In5GaP5Sb (P3m1)

The starting structure is that of InP (F-43m), with 1/6 of the P replaced by Sb and 1/6 of the In replaced by Ga in one ordered arrangement.

We optimised the atoms and lattice with plane-wave PBE in VASP, keeping the symmetry. For comparison we relaxed it with the machine-learned potential PET-OMat-S and rSCAN (GPAW).

Computing times, on virtual CPUs of a shared server
Method | k-points | One run
PBE (VASP) | 7×7×1 | not given
rSCAN (GPAW) | 7×7×1 | 4.3 min on 8 CPUs
PET-OMat-S | n/a | under 1 s on 1 CPU
One run is the wall time to compute the 12-atom cell from scratch, at fixed geometry with those k-points, plus any analysis of its bands, orbitals and charges, which differs between methods.

The formation energy's elemental references include orthorhombic P. The hardness isn't simulated, but is estimated as 0.151 times the shear modulus, by Teter's empirical rule. In tests on known covalent crystals, that was typically within 20% of the measured hardness, and at times 50% off. It leaves out the hardening of real samples by alloying, dopants and other defects.

The crystal is trigonal (P3m1). Its primitive cell in fractional coordinates:
a, b, c = 4.236, 4.236, 20.889 Å; α, β, γ = 90°, 90°, 120°
P 0.3333 0.6667 0.6994
P 0.6667 0.3333 0.535
P 0 0 0.3707
P 0.3333 0.6667 0.206
P 0.6667 0.3333 0.0592
Ga 0.6667 0.3333 0.1741
In 0 0 0.0194
In 0.3333 0.6667 0.8216
In 0.6667 0.3333 0.6583
In 0 0 0.494
In 0.3333 0.6667 0.3299
Sb 0 0 0.8824

Formation energy (eV/atom): PBE gives −0.189, PET-OMat-S gives −0.187, rSCAN gives −0.320
Bulk modulus (GPa): PBE gives 55, PET-OMat-S gives 54
Vickers hardness estimate (GPa): PBE gives 4.4, PET-OMat-S gives 4.1
Shear modulus (GPa): PBE gives 29, PET-OMat-S gives 27

At 0 K, PET-OMat-S finds no imaginary vibration in a supercell of 48 atoms.